Relaxed structures: GaAl2BN4

In GaAl2BN4, every N atom was replaced by P, As, Sb or Bi. Each began in the structure of GaAl2BN4, and the atoms and the lattice relaxed within its symmetry.

GaAl2BN4 (P3m1), unstable to distortion according to a learned potential, relaxed in PBE (VASP):
{"group": "P3m1", "cell": {"a": 3.032, "c": 9.838}, "sites": [["Al", "1a", 0, 0, 0.7441], ["Al", "1c", "2/3", "1/3", 0.4844], ["B", "1a", 0, 0, 0.2654], ["Ga", "1c", "2/3", "1/3", 0.0125], ["N", "1a", 0, 0, 0.4195], ["N", "1a", 0, 0, 0.9352], ["N", "1c", "2/3", "1/3", 0.2127], ["N", "1c", "2/3", "1/3", 0.6761]]}

GaAl2BP4 (P3m1), relaxed in PBE (VASP):
{"group": "P3m1", "cell": {"a": 3.713, "c": 12.431}, "sites": [["Al", "1a", 0, 0, 0.751], ["Al", "1c", "2/3", "1/3", 0.4887], ["B", "1a", 0, 0, 0.2552], ["Ga", "1c", "2/3", "1/3", 0.0136], ["P", "1a", 0, 0, 0.4157], ["P", "1a", 0, 0, 0.9416], ["P", "1c", "2/3", "1/3", 0.2053], ["P", "1c", "2/3", "1/3", 0.679]]}

GaAl2BAs4 (P3m1), relaxed in PBE (VASP):
{"group": "P3m1", "cell": {"a": 3.886, "c": 12.968}, "sites": [["Al", "1a", 0, 0, 0.7503], ["Al", "1c", "2/3", "1/3", 0.4893], ["As", "1a", 0, 0, 0.4178], ["As", "1a", 0, 0, 0.941], ["As", "1c", "2/3", "1/3", 0.2045], ["As", "1c", "2/3", "1/3", 0.6795], ["B", "1a", 0, 0, 0.255], ["Ga", "1c", "2/3", "1/3", 0.0125]]}

GaAl2BSb4 (P3m1), relaxed in PBE (VASP):
{"group": "P3m1", "cell": {"a": 4.219, "c": 14.094}, "sites": [["Al", "1a", 0, 0, 0.7514], ["Al", "1c", "2/3", "1/3", 0.4897], ["B", "1a", 0, 0, 0.2526], ["Ga", "1c", "2/3", "1/3", 0.0128], ["Sb", "1a", 0, 0, 0.4177], ["Sb", "1a", 0, 0, 0.9423], ["Sb", "1c", "2/3", "1/3", 0.2034], ["Sb", "1c", "2/3", "1/3", 0.6801]]}
